Crystal record: Pd2Cd5Cu (Cmmm)

This crystal was derived from PdAu3 (I4/mmm) by replacing 83.3% of the Au by Cd in an ordered pattern, then replacing Au by Cu.

The DFT code relaxed the cell in r2SCAN, with the DFT code's soft PAW datasets, plane waves to 500 eV, Gaussian smearing of 0.1 eV. A copy was also relaxed with PBEsol and the machine-learned potential PET-OMat-S.

Computing times, on virtual CPUs of a shared AMD EPYC server
Method | k-points | One run
r2SCAN | 8×8×7 | 90 s on 1 CPU
PBEsol | 8×8×7 | 69 s on 1 CPU
r2SCAN+SOC | 8×8×7 | 1.8 min on 2 CPUs
PET-OMat-S | n/a | under 1 s on 1 CPU
One run is the wall time to compute the 8-atom cell from scratch, at fixed geometry with those k-points, plus any analysis of its bands, orbitals and charges, which differs between methods.

The density of states is a broadened average over interpolated bands, and can be 20% or more from the value at the Fermi level itself.

The crystal is orthorhombic (Cmmm). Its primitive cell in POSCAR format:
Pd2Cd5Cu
1.0
-2.1165 2.1165 3.8514
2.1165 -2.1165 3.8514
4.2887 4.2887 0
Pd Cu Cd
2 1 5
Direct
0 0 0
0.5 0.5 0.5
0.5 0.5 0
0 0 0.5
0.5 0 0.2391
0 0.5 0.7609
0 0.5 0.2391
0.5 0 0.7609

Property | Method and value
Formation energy (eV/atom) | r2SCAN gives −0.206, PBEsol gives −0.195, PET-OMat-S gives −0.176
Volume per atom (Å³) | r2SCAN gives 17.48, PBEsol gives 17.02, PET-OMat-S gives 18.21
Bulk modulus (GPa) | PBEsol gives 112, PET-OMat-S gives 89
Density of states at E_F (states/eV per atom) | r2SCAN gives 0.30, PBEsol gives 0.31
Highest phonon at Γ (cm⁻¹) | r2SCAN gives 185, PBEsol gives 192, PET-OMat-S gives 177

It has no band gap in r2SCAN. The hybrid HSE06 in a DFT program has no result, as it relaxes the crystal to another structure.

At 0 K, r2SCAN finds a vibration that is very soft or unstable, though PBEsol finds no imaginary vibration at the zone centre.